Relaxed structures: SnSi6C7

Biaxial strain was applied to SnSi6C7 in the (001) plane. Positive strain is tensile. Indices refer to the conventional cell of the ordered crystal (I-4m2). The atoms and the rest of the lattice relaxed, so that the only stress is the imposed one.

SnSi6C7 (I-4m2), -2% biaxial strain in the (001) plane, relaxed in PBE (VASP):
{"group": "I-4m2", "cell": {"a": 3.098, "c": 31.898}, "sites": [["C", "2b", 0, 0, 0.5], ["C", "4e", 0, 0, 0.0686], ["C", "4e", 0, 0, 0.2047], ["C", "4e", 0, 0, 0.3627], ["Si", "4f", 0, 0.5, 0.0343], ["Si", "4f", 0, 0.5, 0.1717], ["Si", "4f", 0, 0.5, 0.6029], ["Sn", "2d", 0, 0.5, 0.75]]}

SnSi6C7 (I-4m2), -1% biaxial strain in the (001) plane, relaxed in PBE (VASP):
{"group": "I-4m2", "cell": {"a": 3.13, "c": 31.686}, "sites": [["C", "2b", 0, 0, 0.5], ["C", "4e", 0, 0, 0.0686], ["C", "4e", 0, 0, 0.2047], ["C", "4e", 0, 0, 0.3628], ["Si", "4f", 0, 0.5, 0.0343], ["Si", "4f", 0, 0.5, 0.1716], ["Si", "4f", 0, 0.5, 0.6029], ["Sn", "2d", 0, 0.5, 0.75]]}

SnSi6C7 (I-4m2), +1% biaxial strain in the (001) plane, relaxed in PBE (VASP):
{"group": "I-4m2", "cell": {"a": 3.193, "c": 31.245}, "sites": [["C", "2b", 0, 0, 0.5], ["C", "4e", 0, 0, 0.0686], ["C", "4e", 0, 0, 0.2046], ["C", "4e", 0, 0, 0.3628], ["Si", "4f", 0, 0.5, 0.0343], ["Si", "4f", 0, 0.5, 0.1716], ["Si", "4f", 0, 0.5, 0.6029], ["Sn", "2d", 0, 0.5, 0.75]]}

SnSi6C7 (I-4m2), +2% biaxial strain in the (001) plane, relaxed in PBE (VASP):
{"group": "I-4m2", "cell": {"a": 3.225, "c": 31.018}, "sites": [["C", "2b", 0, 0, 0.5], ["C", "4e", 0, 0, 0.0686], ["C", "4e", 0, 0, 0.2045], ["C", "4e", 0, 0, 0.3628], ["Si", "4f", 0, 0.5, 0.0343], ["Si", "4f", 0, 0.5, 0.1715], ["Si", "4f", 0, 0.5, 0.6029], ["Sn", "2d", 0, 0.5, 0.75]]}

SnSi6C7 (I-4m2), +2% biaxial strain in the (001) plane, other dimensions held, relaxed in PBE (VASP):
{"group": "I-4m2", "cell": {"a": 3.225, "c": 31.468}, "sites": [["C", "2b", 0, 0, 0.5], ["C", "4e", 0, 0, 0.0686], ["C", "4e", 0, 0, 0.2046], ["C", "4e", 0, 0, 0.3628], ["Si", "4f", 0, 0.5, 0.0343], ["Si", "4f", 0, 0.5, 0.1716], ["Si", "4f", 0, 0.5, 0.6029], ["Sn", "2d", 0, 0.5, 0.75]]}
